Relaxed structures: CdZnS2

In CdZnS2, every Cd atom was replaced by Be, Mg or Hg. Each began in the structure of CdZnS2, and the atoms and the lattice relaxed within its symmetry.

MgZnS2 (R-3m), relaxed in PBE (VASP):
{"group": "R-3m", "cell": {"a": 3.658, "c": 17.863}, "sites": [["Mg", "3a", 0, 0, 0], ["S", "6c", 0, 0, 0.2478], ["Zn", "3b", 0, 0, 0.5]]}

HgZnS2 (R-3m), unstable to distortion according to a learned potential, relaxed in PBE (VASP):
{"group": "R-3m", "cell": {"a": 3.764, "c": 18.703}, "sites": [["Hg", "3a", 0, 0, 0], ["S", "6c", 0, 0, 0.2403], ["Zn", "3b", 0, 0, 0.5]]}

HgZnS2 (R-3m), held on the lattice of CdZnS2, relaxed in PBE (VASP):
{"group": "R-3m", "cell": {"a": 3.74, "c": 18.483}, "sites": [["Hg", "3a", 0, 0, 0], ["S", "6c", 0, 0, 0.2403], ["Zn", "3b", 0, 0, 0.5]]}
